Relaxed structures: MoRh4

In MoRh4, one Mo atom in 6 was replaced by Mn or W. All runs used one cell of 30 atoms, in which the atoms and the lattice relaxed.

MoRh4 (C2/m), relaxed in r2SCAN:
{"group": "C2/m", "cell": {"a": 8.546, "b": 3.837, "c": 6.043, "beta": 134.97}, "sites": [["Mo", "2a", 0, 0, 0], ["Rh", "4i", 0.1039, 0.5, 0.8065], ["Rh", "4i", 0.2025, 0, 0.5988]]}

MoRh4 (C2/m), relaxed in PBEsol:
{"group": "C2/m", "cell": {"a": 8.503, "b": 3.816, "c": 6.013, "beta": 134.98}, "sites": [["Mo", "2a", 0, 0, 0], ["Rh", "4i", 0.1032, 0.5, 0.8057], ["Rh", "4i", 0.2024, 0, 0.5993]]}

MoRh4 (C2/m), relaxed in HSE06:
{"group": "C2/m", "cell": {"a": 8.496, "b": 3.816, "c": 6.008, "beta": 134.99}, "sites": [["Mo", "2a", 0, 0, 0], ["Rh", "4i", 0.1053, 0.5, 0.8086], ["Rh", "4i", 0.2033, 0, 0.598]]}

Mn substituting for Mo in MoRh4 (C2/m), 1 in 6, spin-polarized, relaxed in r2SCAN:
{"group": "C2/m", "cell": {"a": 8.527, "b": 11.535, "c": 8.528, "beta": 90.01}, "sites": [["Mn", "2a", 0, 0, 0], ["Mo", "2d", 0, 0.5, 0.5], ["Mo", "4g", 0, 0.3331, 0], ["Mo", "4h", 0, 0.1657, 0.5], ["Rh", "4i", 0.0971, 0.5, 0.7994], ["Rh", "4i", 0.0979, 0, 0.299], ["Rh", "4i", 0.2002, 0.5, 0.0991], ["Rh", "4i", 0.201, 0, 0.596], ["Rh", "8j", 0.0969, 0.333, 0.2994], ["Rh", "8j", 0.0995, 0.1683, 0.797], ["Rh", "8j", 0.2005, 0.3325, 0.5985], ["Rh", "8j", 0.2029, 0.1679, 0.0981]]}

Mn substituting for Mo in MoRh4 (C2/m), 1 in 6, spin-polarized, relaxed in PBEsol:
{"group": "C2/m", "cell": {"a": 8.479, "b": 11.448, "c": 8.48, "beta": 90.0}, "sites": [["Mn", "2a", 0, 0, 0], ["Mo", "2d", 0, 0.5, 0.5], ["Mo", "4g", 0, 0.3335, 0], ["Mo", "4h", 0, 0.1663, 0.5], ["Rh", "4i", 0.0966, 0.5, 0.8004], ["Rh", "4i", 0.0972, 0, 0.2969], ["Rh", "4i", 0.2001, 0, 0.5958], ["Rh", "4i", 0.2026, 0.5, 0.0982], ["Rh", "8j", 0.0975, 0.333, 0.2998], ["Rh", "8j", 0.0987, 0.1675, 0.7989], ["Rh", "8j", 0.2, 0.3325, 0.5991], ["Rh", "8j", 0.2011, 0.1669, 0.0973]]}

Mn substituting for Mo in MoRh4 (C2/m), 1 in 6, spin-polarized, relaxed in HSE06:
{"group": "C2/m", "cell": {"a": 8.482, "b": 11.493, "c": 8.485, "beta": 90.02}, "sites": [["Mn", "2a", 0, 0, 0], ["Mo", "2d", 0, 0.5, 0.5], ["Mo", "4g", 0, 0.333, 0], ["Mo", "4h", 0, 0.1648, 0.5], ["Rh", "4i", 0.0971, 0.5, 0.798], ["Rh", "4i", 0.0982, 0, 0.3013], ["Rh", "4i", 0.1978, 0.5, 0.0992], ["Rh", "4i", 0.2025, 0, 0.5961], ["Rh", "8j", 0.0958, 0.3327, 0.2989], ["Rh", "8j", 0.0995, 0.1691, 0.7952], ["Rh", "8j", 0.201, 0.3323, 0.5974], ["Rh", "8j", 0.2044, 0.1692, 0.0981]]}

W substituting for Mo in MoRh4 (C2/m), 1 in 6, relaxed in r2SCAN:
{"group": "C2/m", "cell": {"a": 8.552, "b": 11.513, "c": 8.547, "beta": 90.02}, "sites": [["Mo", "2d", 0, 0.5, 0.5], ["Mo", "4g", 0, 0.3334, 0], ["Mo", "4h", 0, 0.1668, 0.5], ["Rh", "4i", 0.0969, 0.5, 0.2006], ["Rh", "4i", 0.0969, 0, 0.701], ["Rh", "4i", 0.2006, 0, 0.4032], ["Rh", "4i", 0.2011, 0.5, 0.9028], ["Rh", "8j", 0.0967, 0.3333, 0.7007], ["Rh", "8j", 0.0967, 0.1666, 0.2004], ["Rh", "8j", 0.2003, 0.1667, 0.9031], ["Rh", "8j", 0.2008, 0.3334, 0.4033], ["W", "2a", 0, 0, 0]]}

W substituting for Mo in MoRh4 (C2/m), 1 in 6, relaxed in PBEsol:
{"group": "C2/m", "cell": {"a": 8.508, "b": 11.453, "c": 8.504, "beta": 90.01}, "sites": [["Mo", "2d", 0, 0.5, 0.5], ["Mo", "4g", 0, 0.3334, 0], ["Mo", "4h", 0, 0.1668, 0.5], ["Rh", "4i", 0.0973, 0.5, 0.2004], ["Rh", "4i", 0.0973, 0, 0.7005], ["Rh", "4i", 0.2004, 0, 0.4028], ["Rh", "4i", 0.2006, 0.5, 0.9024], ["Rh", "8j", 0.0971, 0.3333, 0.7004], ["Rh", "8j", 0.0972, 0.1666, 0.2002], ["Rh", "8j", 0.2002, 0.1667, 0.9026], ["Rh", "8j", 0.2005, 0.3334, 0.4029], ["W", "2a", 0, 0, 0]]}

W substituting for Mo in MoRh4 (C2/m), 1 in 6, relaxed in HSE06:
{"group": "C2/m", "cell": {"a": 8.5, "b": 11.453, "c": 8.497, "beta": 90.01}, "sites": [["Mo", "2d", 0, 0.5, 0.5], ["Mo", "4g", 0, 0.3335, 0], ["Mo", "4h", 0, 0.1668, 0.5], ["Rh", "4i", 0.0959, 0, 0.7012], ["Rh", "4i", 0.096, 0.5, 0.201], ["Rh", "4i", 0.2011, 0, 0.4041], ["Rh", "4i", 0.2012, 0.5, 0.9038], ["Rh", "8j", 0.0956, 0.3333, 0.7011], ["Rh", "8j", 0.0957, 0.1667, 0.2008], ["Rh", "8j", 0.2008, 0.1668, 0.9041], ["Rh", "8j", 0.2012, 0.3334, 0.4046], ["W", "2a", 0, 0, 0]]}
